Sc6CdB2Sb (P4/mmm)

Sc6CdB2Sb was derived from Sc6InB2Sb (P4/mmm; itself made from Sc3BPb by substitution) by replacing In by Cd.

Method
We optimised the atoms and lattice with plane-wave PBEsol in GPAW, keeping the symmetry. For comparison we relaxed it with the machine-learned potential PET-OMAD-S.

Computing times, on virtual CPUs of a shared server
Method | k-points | One run
PBEsol (GPAW) | 6×6×3 | 3.8 min on 4 CPUs
PET-OMAD-S | n/a | under 1 s on 1 CPU
One run is the wall time to compute the 10-atom cell from scratch, at fixed geometry with those k-points, plus any analysis of its bands, orbitals and charges, which differs between methods.

The density of states is a broadened average over interpolated bands, and can be 20% or more from the value at the Fermi level itself.

Structure
The crystal is tetragonal (P4/mmm). Its primitive cell in extended XYZ format, in Å:
10
Lattice="4.5936 0 0 0 4.5936 0 0 0 9.272" pbc="T T T"
B 2.297 2.297 2.278
B 2.297 2.297 6.994
Sc 0 2.297 2.332
Sc 2.297 2.297 0
Sc 2.297 0 2.332
Sc 0 2.297 6.94
Sc 2.297 2.297 4.636
Sc 2.297 0 6.94
Cd 0 0 4.636
Sb 0 0 0

Stability
At 0 K, PET-OMAD-S finds no imaginary vibration in a supercell of 40 atoms.

Properties
Method | Formation energy (eV/atom) | Volume per atom (Å³) | Bulk modulus (GPa) | Density of states at E_F (states/eV per atom)
PBEsol | −0.481 | 19.57 | n/a | 0.75
PET-OMAD-S | −0.475 | 19.56 | 78 | n/a

It has no band gap in PBEsol, and the states at the Fermi level are mainly Sc d.